Relaxed structures: Fe3O4

A uniaxial stress strained Fe3O4 along [111]. Positive strain is tensile. The atoms and the rest of the lattice relaxed, so that the only stress is the imposed one.

Fe3O4 (Fd-3m), -2.4% uniaxial strain along [111], spin-polarized, not the ground state, relaxed in PBE (VASP) (doubtful: the cells may be in different spin or electronic states, so their differences needn't come from the stated change):
{"group": "R-3m", "cell": {"a": 5.989, "c": 14.398}, "sites": [["Fe", "3a", 0, 0, 0], ["Fe", "6c", 0, 0, 0.374], ["Fe", "9d", 0, 0.5, 0.5], ["O", "6c", 0, 0, 0.242], ["O", "18h", 0.0265, 0.5133, 0.7462]]}

Fe3O4 (Fd-3m), -1.2% uniaxial strain along [111], spin-polarized, not the ground state, relaxed in PBE (VASP) (doubtful: the cells may be in different spin or electronic states, so their differences needn't come from the stated change):
{"group": "R-3m", "cell": {"a": 5.966, "c": 14.575}, "sites": [["Fe", "3a", 0, 0, 0], ["Fe", "6c", 0, 0, 0.3727], ["Fe", "9d", 0, 0.5, 0.5], ["O", "6c", 0, 0, 0.2419], ["O", "18h", 0.0268, 0.5134, 0.7461]]}

Fe3O4 (Fd-3m), +1.2% uniaxial strain along [111], spin-polarized, not the ground state, relaxed in PBE (VASP):
{"group": "R-3m", "cell": {"a": 6.001, "c": 14.929}, "sites": [["Fe", "3a", 0, 0, 0], ["Fe", "6c", 0, 0, 0.374], ["Fe", "9d", 0, 0.5, 0.5], ["O", "6c", 0, 0, 0.2438], ["O", "18h", 0.0168, 0.5084, 0.752]]}

Fe3O4 (Fd-3m), +2.4% uniaxial strain along [111], spin-polarized, not the ground state, relaxed in PBE (VASP):
{"group": "R-3m", "cell": {"a": 5.981, "c": 15.106}, "sites": [["Fe", "3b", 0, 0, 0.5], ["Fe", "6c", 0, 0, 0.1269], ["Fe", "9e", 0, 0.5, 0], ["O", "6c", 0, 0, 0.2562], ["O", "18h", 0.0168, 0.5084, 0.2519]]}

Fe3O4 (Fd-3m), +2.4% uniaxial strain along [111], other dimensions held, spin-polarized, not the ground state, relaxed in PBE (VASP):
{"group": "R-3m", "cell": {"a": 6.023, "c": 15.106}, "sites": [["Fe", "3a", 0, 0, 0], ["Fe", "6c", 0, 0, 0.3735], ["Fe", "9d", 0, 0.5, 0.5], ["O", "6c", 0, 0, 0.2437], ["O", "18h", 0.017, 0.5085, 0.752]]}
